Relaxed structures: CdSnAs2

In CdSnAs2, one Cd atom in 8 was replaced by Li, Al or Ga. All runs used one cell of 32 atoms, in which the atoms and the lattice relaxed.

Li substituting for Cd in CdSnAs2 (I-42d), 1 in 8, relaxed in r2SCAN (our DFT code) (doubtful: the k-mesh, or the interpolation on it, may be too coarse):
{"group": "I-4", "cell": {"a": 8.694, "c": 23.739}, "sites": [["As", "8g", 0.0005, 0.7479, 0.5632], ["As", "8g", 0.0008, 0.246, 0.8127], ["As", "8g", 0.0023, 0.7476, 0.0629], ["As", "8g", 0.0072, 0.2573, 0.3084], ["Cd", "2a", 0, 0, 0], ["Cd", "2b", 0, 0, 0.5], ["Cd", "2d", 0, 0.5, 0.75], ["Cd", "8g", 0.2412, 0.7491, 0.3725], ["Li", "2c", 0, 0.5, 0.25], ["Sn", "4e", 0, 0, 0.2523], ["Sn", "4f", 0, 0.5, 0.5002], ["Sn", "8g", 0.2476, 0.2487, 0.374]]}

Li substituting for Cd in CdSnAs2 (I-42d), 1 in 8, relaxed in PBEsol (our DFT code) (doubtful: the k-mesh, or the interpolation on it, may be too coarse):
{"group": "I-4", "cell": {"a": 8.651, "c": 23.587}, "sites": [["As", "8g", 0.0007, 0.7492, 0.063], ["As", "8g", 0.0013, 0.7524, 0.8127], ["As", "8g", 0.0015, 0.2505, 0.5633], ["As", "8g", 0.0065, 0.2592, 0.3081], ["Cd", "2a", 0, 0, 0], ["Cd", "2b", 0, 0, 0.5], ["Cd", "2d", 0, 0.5, 0.75], ["Cd", "8g", 0.2403, 0.749, 0.3724], ["Li", "2c", 0, 0.5, 0.25], ["Sn", "4e", 0, 0, 0.2523], ["Sn", "4f", 0, 0.5, 0.5002], ["Sn", "8g", 0.248, 0.2484, 0.374]]}

Li substituting for Cd in CdSnAs2 (I-42d), 1 in 8, relaxed in SG4 (VASP) (doubtful: the k-mesh, or the interpolation on it, may be too coarse):
{"group": "I-4", "cell": {"a": 8.658, "c": 23.52}, "sites": [["As", "8g", 0.001, 0.7529, 0.8128], ["As", "8g", 0.0011, 0.7488, 0.0631], ["As", "8g", 0.0014, 0.2509, 0.5634], ["As", "8g", 0.0074, 0.2594, 0.3077], ["Cd", "2a", 0, 0, 0], ["Cd", "2b", 0, 0, 0.5], ["Cd", "2d", 0, 0.5, 0.75], ["Cd", "8g", 0.2395, 0.7487, 0.3722], ["Li", "2c", 0, 0.5, 0.25], ["Sn", "4e", 0, 0, 0.2523], ["Sn", "4f", 0, 0.5, 0.5003], ["Sn", "8g", 0.248, 0.2482, 0.374]]}

Li substituting for Cd in CdSnAs2 (I-42d), 1 in 8, relaxed in r2SCAN+SOC (our DFT code) (doubtful: the k-mesh, or the interpolation on it, may be too coarse):
{"group": "I-4", "cell": {"a": 8.692, "c": 23.729}, "sites": [["As", "8g", 0.0005, 0.7479, 0.5632], ["As", "8g", 0.0008, 0.2461, 0.8127], ["As", "8g", 0.0023, 0.7477, 0.063], ["As", "8g", 0.0071, 0.2572, 0.3084], ["Cd", "2a", 0, 0, 0], ["Cd", "2b", 0, 0, 0.5], ["Cd", "2d", 0, 0.5, 0.75], ["Cd", "8g", 0.2413, 0.7492, 0.3726], ["Li", "2c", 0, 0.5, 0.25], ["Sn", "4e", 0, 0, 0.2523], ["Sn", "4f", 0, 0.5, 0.5002], ["Sn", "8g", 0.2476, 0.2487, 0.374]]}

Li substituting for Cd in CdSnAs2 (I-42d), 1 in 8, relaxed in HSE06 (our DFT code):
{"group": "I-4", "cell": {"a": 8.666, "c": 23.887}, "sites": [["As", "8g", 0.0011, 0.7479, 0.5632], ["As", "8g", 0.0014, 0.2458, 0.8126], ["As", "8g", 0.0024, 0.7473, 0.0629], ["As", "8g", 0.0065, 0.2574, 0.3086], ["Cd", "2a", 0, 0, 0], ["Cd", "2b", 0, 0, 0.5], ["Cd", "2d", 0, 0.5, 0.75], ["Cd", "8g", 0.2422, 0.7493, 0.3726], ["Li", "2c", 0, 0.5, 0.25], ["Sn", "4e", 0, 0, 0.2522], ["Sn", "4f", 0, 0.5, 0.5003], ["Sn", "8g", 0.2472, 0.2491, 0.3739]]}

Li substituting for Cd in CdSnAs2 (I-42d), 1 in 8, relaxed in rev-vdW-DF2 (CP2K) (doubtful: the k-mesh, or the interpolation on it, may be too coarse):
{"group": "I-4", "cell": {"a": 8.817, "c": 24.12}, "sites": [["As", "8g", 0.0002, 0.7492, 0.063], ["As", "8g", 0.0015, 0.2502, 0.5635], ["As", "8g", 0.0017, 0.7523, 0.8129], ["As", "8g", 0.0072, 0.2601, 0.3076], ["Cd", "2a", 0, 0, 0], ["Cd", "2b", 0, 0, 0.5], ["Cd", "2d", 0, 0.5, 0.75], ["Cd", "8g", 0.2388, 0.7489, 0.3722], ["Li", "2c", 0, 0.5, 0.25], ["Sn", "4e", 0, 0, 0.2522], ["Sn", "4f", 0, 0.5, 0.5005], ["Sn", "8g", 0.248, 0.2488, 0.3741]]}

Al substituting for Cd in CdSnAs2 (I-42d), 1 in 8, relaxed in r2SCAN (our DFT code) (doubtful: the k-mesh, or the interpolation on it, may be too coarse):
{"group": "I-4", "cell": {"a": 8.722, "c": 23.762}, "sites": [["Al", "2c", 0, 0.5, 0.25], ["As", "8g", 0.0006, 0.7454, 0.0604], ["As", "8g", 0.0029, 0.262, 0.3087], ["As", "8g", 0.0029, 0.248, 0.8133], ["As", "8g", 0.0043, 0.7536, 0.5658], ["Cd", "2a", 0, 0, 0], ["Cd", "2b", 0, 0, 0.5], ["Cd", "2d", 0, 0.5, 0.75], ["Cd", "8g", 0.2459, 0.2527, 0.1258], ["Sn", "4e", 0, 0, 0.2487], ["Sn", "4f", 0, 0.5, 0.5043], ["Sn", "8g", 0.2424, 0.7482, 0.1254]]}

Al substituting for Cd in CdSnAs2 (I-42d), 1 in 8, relaxed in PBEsol (our DFT code) (doubtful: the k-mesh, or the interpolation on it, may be too coarse):
{"group": "I-4", "cell": {"a": 8.685, "c": 23.659}, "sites": [["Al", "2c", 0, 0.5, 0.25], ["As", "8g", 0.0003, 0.2506, 0.8135], ["As", "8g", 0.0012, 0.253, 0.0607], ["As", "8g", 0.0016, 0.2593, 0.3089], ["As", "8g", 0.0019, 0.7541, 0.5651], ["Cd", "2a", 0, 0, 0], ["Cd", "2b", 0, 0, 0.5], ["Cd", "2d", 0, 0.5, 0.75], ["Cd", "8g", 0.2464, 0.7465, 0.3743], ["Sn", "4e", 0, 0, 0.2474], ["Sn", "4f", 0, 0.5, 0.5037], ["Sn", "8g", 0.2438, 0.7488, 0.1252]]}

Al substituting for Cd in CdSnAs2 (I-42d), 1 in 8, relaxed in SG4 (VASP) (doubtful: the k-mesh, or the interpolation on it, may be too coarse):
{"group": "I-4", "cell": {"a": 8.695, "c": 23.563}, "sites": [["Al", "2c", 0, 0.5, 0.25], ["As", "8g", 0.0007, 0.25, 0.8135], ["As", "8g", 0.0009, 0.2539, 0.0604], ["As", "8g", 0.0024, 0.754, 0.5654], ["As", "8g", 0.0026, 0.2595, 0.3086], ["Cd", "2a", 0, 0, 0], ["Cd", "2b", 0, 0, 0.5], ["Cd", "2d", 0, 0.5, 0.75], ["Cd", "8g", 0.2456, 0.7459, 0.3741], ["Sn", "4e", 0, 0, 0.2474], ["Sn", "4f", 0, 0.5, 0.5042], ["Sn", "8g", 0.2431, 0.7487, 0.1251]]}

Al substituting for Cd in CdSnAs2 (I-42d), 1 in 8, relaxed in r2SCAN+SOC (our DFT code) (doubtful: the k-mesh, or the interpolation on it, may be too coarse):
{"group": "I-4", "cell": {"a": 8.721, "c": 23.75}, "sites": [["Al", "2c", 0, 0.5, 0.25], ["As", "8g", 0.0006, 0.7454, 0.0604], ["As", "8g", 0.003, 0.2479, 0.8133], ["As", "8g", 0.0031, 0.2622, 0.3087], ["As", "8g", 0.0042, 0.7536, 0.5658], ["Cd", "2a", 0, 0, 0], ["Cd", "2b", 0, 0, 0.5], ["Cd", "2d", 0, 0.5, 0.75], ["Cd", "8g", 0.2458, 0.2528, 0.1258], ["Sn", "4e", 0, 0, 0.2488], ["Sn", "4f", 0, 0.5, 0.5044], ["Sn", "8g", 0.2423, 0.7483, 0.1254]]}

Al substituting for Cd in CdSnAs2 (I-42d), 1 in 8, relaxed in HSE06 (our DFT code):
{"group": "I-4", "cell": {"a": 8.669, "c": 24.05}, "sites": [["Al", "2c", 0, 0.5, 0.25], ["As", "8g", 0.0001, 0.7451, 0.0604], ["As", "8g", 0.0031, 0.2473, 0.8132], ["As", "8g", 0.0038, 0.7525, 0.5653], ["As", "8g", 0.0038, 0.2622, 0.309], ["Cd", "2a", 0, 0, 0], ["Cd", "2b", 0, 0, 0.5], ["Cd", "2d", 0, 0.5, 0.75], ["Cd", "8g", 0.2459, 0.2527, 0.126], ["Sn", "4e", 0, 0, 0.2492], ["Sn", "4f", 0, 0.5, 0.5039], ["Sn", "8g", 0.2425, 0.7488, 0.1252]]}

Al substituting for Cd in CdSnAs2 (I-42d), 1 in 8, relaxed in rev-vdW-DF2 (CP2K) (doubtful: the k-mesh, or the interpolation on it, may be too coarse):
{"group": "I-4", "cell": {"a": 8.85, "c": 24.149}, "sites": [["Al", "2c", 0, 0.5, 0.25], ["As", "8g", 0.0004, 0.2507, 0.8135], ["As", "8g", 0.0009, 0.2611, 0.3086], ["As", "8g", 0.0011, 0.2529, 0.0606], ["As", "8g", 0.0023, 0.7546, 0.5653], ["Cd", "2a", 0, 0, 0], ["Cd", "2b", 0, 0, 0.5], ["Cd", "2d", 0, 0.5, 0.75], ["Cd", "8g", 0.2464, 0.2535, 0.1255], ["Sn", "4e", 0, 0, 0.2471], ["Sn", "4f", 0, 0.5, 0.5038], ["Sn", "8g", 0.2433, 0.7484, 0.1254]]}

Ga substituting for Cd in CdSnAs2 (I-42d), 1 in 8, relaxed in r2SCAN (our DFT code) (doubtful: the k-mesh, or the interpolation on it, may be too coarse):
{"group": "I-4", "cell": {"a": 8.728, "c": 23.756}, "sites": [["As", "8g", 0.0007, 0.7458, 0.0607], ["As", "8g", 0.0029, 0.2607, 0.309], ["As", "8g", 0.0032, 0.248, 0.8132], ["As", "8g", 0.0041, 0.7525, 0.5652], ["Cd", "2a", 0, 0, 0], ["Cd", "2b", 0, 0, 0.5], ["Cd", "2d", 0, 0.5, 0.75], ["Cd", "8g", 0.2466, 0.2524, 0.1259], ["Ga", "2c", 0, 0.5, 0.25], ["Sn", "4e", 0, 0, 0.2489], ["Sn", "4f", 0, 0.5, 0.5036], ["Sn", "8g", 0.2433, 0.7483, 0.1254]]}

Ga substituting for Cd in CdSnAs2 (I-42d), 1 in 8, relaxed in PBEsol (our DFT code) (doubtful: the k-mesh, or the interpolation on it, may be too coarse):
{"group": "I-4", "cell": {"a": 8.69, "c": 23.633}, "sites": [["As", "8g", 0.0005, 0.2593, 0.3092], ["As", "8g", 0.0008, 0.2531, 0.0607], ["As", "8g", 0.0009, 0.2503, 0.8133], ["As", "8g", 0.0018, 0.7539, 0.5651], ["Cd", "2a", 0, 0, 0], ["Cd", "2b", 0, 0, 0.5], ["Cd", "2d", 0, 0.5, 0.75], ["Cd", "8g", 0.2462, 0.2524, 0.1256], ["Ga", "2c", 0, 0.5, 0.25], ["Sn", "4e", 0, 0, 0.2478], ["Sn", "4f", 0, 0.5, 0.5037], ["Sn", "8g", 0.2439, 0.7483, 0.1253]]}

Ga substituting for Cd in CdSnAs2 (I-42d), 1 in 8, relaxed in SG4 (VASP) (doubtful: the k-mesh, or the interpolation on it, may be too coarse):
{"group": "I-4", "cell": {"a": 8.698, "c": 23.559}, "sites": [["As", "8g", 0.0005, 0.2539, 0.0605], ["As", "8g", 0.0009, 0.2593, 0.3089], ["As", "8g", 0.0013, 0.2498, 0.8134], ["As", "8g", 0.0024, 0.7537, 0.5654], ["Cd", "2a", 0, 0, 0], ["Cd", "2b", 0, 0, 0.5], ["Cd", "2d", 0, 0.5, 0.75], ["Cd", "8g", 0.2459, 0.2527, 0.1256], ["Ga", "2c", 0, 0.5, 0.25], ["Sn", "4e", 0, 0, 0.2477], ["Sn", "4f", 0, 0.5, 0.5041], ["Sn", "8g", 0.2433, 0.748, 0.1254]]}

Ga substituting for Cd in CdSnAs2 (I-42d), 1 in 8, relaxed in r2SCAN+SOC (our DFT code) (doubtful: the k-mesh, or the interpolation on it, may be too coarse):
{"group": "I-4", "cell": {"a": 8.725, "c": 23.757}, "sites": [["As", "8g", 0.0008, 0.7458, 0.0607], ["As", "8g", 0.0027, 0.2605, 0.309], ["As", "8g", 0.0031, 0.248, 0.8132], ["As", "8g", 0.0041, 0.7524, 0.5652], ["Cd", "2a", 0, 0, 0], ["Cd", "2b", 0, 0, 0.5], ["Cd", "2d", 0, 0.5, 0.75], ["Cd", "8g", 0.2466, 0.2524, 0.1258], ["Ga", "2c", 0, 0.5, 0.25], ["Sn", "4e", 0, 0, 0.2488], ["Sn", "4f", 0, 0.5, 0.5035], ["Sn", "8g", 0.2434, 0.7483, 0.1254]]}

Ga substituting for Cd in CdSnAs2 (I-42d), 1 in 8, relaxed in HSE06 (our DFT code):
{"group": "I-4", "cell": {"a": 8.678, "c": 24.041}, "sites": [["As", "8g", 0.0007, 0.7457, 0.061], ["As", "8g", 0.0031, 0.2476, 0.8131], ["As", "8g", 0.0035, 0.2598, 0.3092], ["As", "8g", 0.0035, 0.7514, 0.5647], ["Cd", "2a", 0, 0, 0], ["Cd", "2b", 0, 0, 0.5], ["Cd", "2d", 0, 0.5, 0.75], ["Cd", "8g", 0.2468, 0.2524, 0.1259], ["Ga", "2c", 0, 0.5, 0.25], ["Sn", "4e", 0, 0, 0.249], ["Sn", "4f", 0, 0.5, 0.503], ["Sn", "8g", 0.2441, 0.7488, 0.1252]]}

Ga substituting for Cd in CdSnAs2 (I-42d), 1 in 8, relaxed in rev-vdW-DF2 (CP2K) (doubtful: the k-mesh, or the interpolation on it, may be too coarse):
{"group": "I-4", "cell": {"a": 8.862, "c": 24.118}, "sites": [["As", "8g", 0.0002, 0.7405, 0.3093], ["As", "8g", 0.0005, 0.2529, 0.0607], ["As", "8g", 0.0011, 0.2504, 0.8133], ["As", "8g", 0.0019, 0.754, 0.5651], ["Cd", "2a", 0, 0, 0], ["Cd", "2b", 0, 0, 0.5], ["Cd", "2d", 0, 0.5, 0.75], ["Cd", "8g", 0.2461, 0.2517, 0.1254], ["Ga", "2c", 0, 0.5, 0.25], ["Sn", "4e", 0, 0, 0.2476], ["Sn", "4f", 0, 0.5, 0.5036], ["Sn", "8g", 0.2439, 0.7481, 0.1254]]}
